Crystal record: TiMo5N6 (I4/mmm)

TiMo5N6 was derived from MoN (P63/mmc) by relaxing it anew from a structure of space group Pm-3m, then replacing 16.7% of the Mo by Ti in an ordered pattern.

How was it computed?
r2SCAN: meta-GGA DFT (VASP), gave the structure
MACE-MPA-0: machine-learned potential, relaxed for itself

Computing times, on virtual CPUs of a shared Intel Xeon server
Method | k-points | One run
r2SCAN (VASP) | 7×7×7 | 4.8 min on 2 CPUs
TM (VASP) | 7×7×7 | 5.1 min on 2 CPUs
MACE-MPA-0 | n/a | under 1 s on 1 CPU
One run is the wall time to compute the 12-atom cell from scratch, at fixed geometry with those k-points, plus any analysis of its bands, orbitals and charges, which differs between methods.

The density of states is a broadened average over interpolated bands, and can be 20% or more from the value at the Fermi level itself.

Where are the atoms?
The crystal is tetragonal (I4/mmm). Its primitive cell in extended XYZ format, in Å:
12
Lattice="4.0837 0 4.1057 0 4.1057 4.1057 -4.0837 0 4.1057" pbc="T T T"
N -2.042 0 4.106
N 2.042 0 4.106
N 0 2.053 8.203
N 0 2.053 4.114
N 0 4.097 6.159
N 0 0.009 6.158
Ti 0 2.053 2.053
Mo 0 2.053 6.158
Mo 2.042 0 2.053
Mo -2.042 0 2.053
Mo -2.042 2.053 4.106
Mo 2.042 2.053 4.106

What does the calculation predict?
Property | r2SCAN | MACE-MPA-0
Formation energy (eV/atom) | −0.585 | −0.332
Volume per atom (Å³) | 11.47 | 11.98
Bulk modulus (GPa) | n/a | 229
Density of states within 0.4 eV of E_F (states/eV per atom) | 0.31 | n/a

It has no band gap in r2SCAN, and the states at the Fermi level are mainly Mo d.

What is known of its stability?
At 0 K, MACE-MPA-0 finds it unstable, with imaginary vibration at the zone centre (down to 117i cm⁻¹). Its r2SCAN energy of mixing from MoN and TiN in the Pm-3m structure is −38 meV/atom.